Relaxed structures: RuPtCu2Al8

One point defect at a time was put into RuPtCu2Al8: Al vacancy (next to 11 Al, 2 Cu, 1 Pt and 1 Ru); Al vacancy (next to 11 Al, 2 Cu and 2 Pt); Pt-on-Cu antisite (next to 8 Al and 2 Ru). The perfect cell has 36 atoms. Its lattice was held, and the atoms relaxed.

RuPtCu2Al8 (C222), relaxed in PBEsol (VASP):
{"group": "C222", "cell": {"a": 5.004, "b": 8.498, "c": 8.531}, "sites": [["Al", "4k", 0.25, 0.25, 0.5925], ["Al", "4k", 0.25, 0.25, 0.9155], ["Al", "8l", 0.2411, 0.4123, 0.246], ["Cu", "2a", 0, 0, 0], ["Cu", "2c", 0, 0.5, 0.5], ["Pt", "2d", 0, 0, 0.5], ["Ru", "2b", 0, 0.5, 0]]}

A neutral Al vacancy (next to 11 Al, 2 Cu, 1 Pt and 1 Ru) in RuPtCu2Al8 (C222), 36-atom cell, relaxed in PBEsol (VASP):
35
Lattice="0 8.4977 0 0 0 8.5309 7.5056 -4.2489 0" pbc="T T T"
Cu 4.959 0.048 0.044
Ru 2.474 0.087 0.134
Al 6.271 -2.078 0.688
Al 3.753 2.194 0.706
Al 1.23 6.411 0.733
Al 3.644 -0.852 2.102
Al 6.347 0.79 2.077
Al 1.181 3.514 2.067
Al 6.164 3.522 2.089
Al 3.743 4.892 2.118
Al 1.194 0.738 2.161
Al 6.337 -2.211 3.459
Al 3.781 2.056 3.491
Al 1.29 6.29 3.5
Pt 5.043 -0.092 4.117
Cu 2.539 -0.025 4.238
Pt 2.528 4.148 4.336
Cu 0.027 4.202 4.256
Cu 5.029 4.233 4.27
Pt 0.026 8.364 4.34
Al 3.776 -2.122 5.042
Al 1.244 2.043 5.049
Al 6.21 2.025 5.027
Al 6.254 -3.469 6.419
Al 6.177 -0.639 6.406
Al 3.84 3.531 6.445
Al 1.227 4.999 6.403
Al 1.503 -0.597 6.484
Al 3.716 -2.013 7.829
Al 1.236 2.154 7.808
Al 6.217 2.17 7.821
Cu 7.486 -4.231 8.529
Ru 7.483 0.05 8.472
Cu 2.481 4.285 8.507
Ru 4.984 4.32 8.491

A neutral Al vacancy (next to 11 Al, 2 Cu and 2 Pt) in RuPtCu2Al8 (C222), 36-atom cell, relaxed in PBEsol (VASP):
35
Lattice="0 8.4977 0 0 0 8.5309 7.5056 -4.2489 0" pbc="T T T"
Cu 7.503 -4.237 0.003
Cu 2.505 4.237 0.003
Ru 5.004 4.249 0.01
Al 1.251 6.373 0.64
Al 6.238 -2.13 0.754
Al 3.769 2.13 0.754
Al 3.702 -0.734 2.071
Al 1.3 0.736 2.142
Al 6.306 0.734 2.071
Al 1.201 3.513 2.142
Al 6.214 3.498 2.106
Al 3.793 4.999 2.106
Al 1.251 6.373 3.397
Al 6.403 -2.137 3.61
Al 3.604 2.137 3.61
Pt 5.004 0 4.212
Cu 5.004 4.249 4.234
Cu 2.495 -0.046 4.261
Cu 0.007 4.295 4.261
Pt 2.499 4.327 4.292
Pt 0.003 8.419 4.292
Al 3.799 -2.119 5.037
Al 6.208 2.119 5.037
Al 6.208 -3.514 6.418
Al 1.296 -0.708 6.417
Al 6.266 -0.736 6.398
Al 3.742 0.736 6.398
Al 3.799 3.515 6.418
Al 1.206 4.957 6.417
Al 3.755 -2.12 7.804
Al 6.253 2.12 7.804
Al 1.251 2.124 7.885
Ru 2.503 0.04 8.496
Cu 5.004 0 8.52
Ru 7.504 -0.04 8.496

A neutral Pt-on-Cu antisite (next to 8 Al and 2 Ru) in RuPtCu2Al8 (C222), 36-atom cell, relaxed in PBEsol (VASP):
{"group": "C222", "cell": {"a": 8.498, "b": 15.011, "c": 8.531}, "sites": [["Al", "4k", 0.25, 0.25, 0.59], ["Al", "4k", 0.25, 0.25, 0.9141], ["Al", "8l", 0.088, 0.2488, 0.2472], ["Al", "8l", 0.088, 0.0877, 0.7545], ["Al", "8l", 0.0888, 0.4209, 0.7523], ["Al", "8l", 0.2493, 0.4165, 0.4069], ["Al", "8l", 0.2493, 0.0837, 0.0842], ["Cu", "2c", 0, 0.5, 0.5], ["Cu", "4g", 0, 0.3366, 0], ["Cu", "4h", 0, 0.1662, 0.5], ["Pt", "2a", 0, 0, 0], ["Pt", "2d", 0, 0, 0.5], ["Pt", "4h", 0, 0.3332, 0.5], ["Ru", "2b", 0, 0.5, 0], ["Ru", "4g", 0, 0.1741, 0]]}
